Sc4RhAg3 (P4/mmm)

This crystal was built from Sc4PdAg3 (P4/mmm) by replacing Pd by Rh.

Our DFT code relaxed the cell in r2SCAN, with our DFT code's soft PAW datasets, plane waves to 500 eV, Gaussian smearing of 0.1 eV. That geometry also served for RPA@r2SCAN (VASP). A copy was also relaxed with the hybrid HSE06 (our DFT code) and PBEsol (our DFT code).

Computing times, on virtual CPUs of a shared AMD EPYC server
Method | k-points | One run
r2SCAN (our DFT code) | 11×11×3 | 52 s on 1 CPU
PBEsol (our DFT code) | 11×11×3 | 25 s on 1 CPU
MS-B86bl (VASP) | 11×11×3 | not given
LAK (VASP) | 11×11×3 | not given
HSE06 (our DFT code) | 9×9×3 | 47 s on 6 CPUs
RPA@r2SCAN (VASP) | n/a | not given
PBEsol+DMFT (w2dynamics) | 10×10×2 | not given
One run is the wall time to compute the 8-atom cell from scratch, at fixed geometry with those k-points, plus any analysis of its bands, orbitals and charges, which differs between methods. The RPA's time for a cell covers about twenty starts of its program, on the primitive cell and several k-meshes, which count as one run. DMFT's k-points and times are for primitive cells, which can have fewer atoms, and one run covers its bands and all the iterations of its loop.

r2SCAN: This metal's shear constants change too much with the k-mesh or smearing to give. The RPA's numerical error is about 5 meV per atom in a crystal with a clear gap and 15 in one without, or at times three times that, so it doesn't resolve smaller differences. HSE06 tends to make a metal's bands too wide and its moments too large, so a GGA is often nearer to measurement. The density of states is a broadened average over interpolated bands, and can be 20% or more from the value at the Fermi level itself. A review of the runs doubts the density of states from HSE06 (our DFT code), as this method may have relaxed the cell to another structure than the given one.

Property | r2SCAN | HSE06 | PBEsol | RPA@r2SCAN
Formation energy (eV/atom) | −0.473 | −0.511 | −0.467 | −0.432
Volume per atom (Å³) | 19.03 | 19.22 | 18.51 | n/a
Bulk modulus (GPa) | 100 | 95 | 103 | n/a
Density of states at E_F (states/eV per atom) | 0.78 | 0.54 | 0.88 | n/a
Highest phonon at Γ (cm⁻¹) | n/a | 251 | 251 | n/a

It has no band gap in r2SCAN, and the states at the Fermi level are mainly Sc d. It has none in HSE06 either. Dynamical mean-field theory (PBEsol+DMFT in w2dynamics; U = 4.5 eV and J = 0.67 eV on Rh d) describes the paramagnet at 600 K. Such results depend on U and J. The paramagnet is a Fermi liquid. It has a mass enhancement of 1.0 and no large unscreened d moment.

At 0 K, PBEsol finds no imaginary vibration at the zone centre.

data_Sc4RhAg3
_symmetry_space_group_name_H-M 'P4/mmm'
_symmetry_Int_Tables_number 123
_cell_length_a 3.329
_cell_length_b 3.329
_cell_length_c 13.733
_cell_angle_alpha 90
_cell_angle_beta 90
_cell_angle_gamma 90
loop_
_atom_site_label
_atom_site_fract_x
_atom_site_fract_y
_atom_site_fract_z
Sc1 0 0 0.113
Sc2 0 0 0.3707
Rh1 0.5 0.5 0
Ag1 0.5 0.5 0.5
Ag2 0.5 0.5 0.2433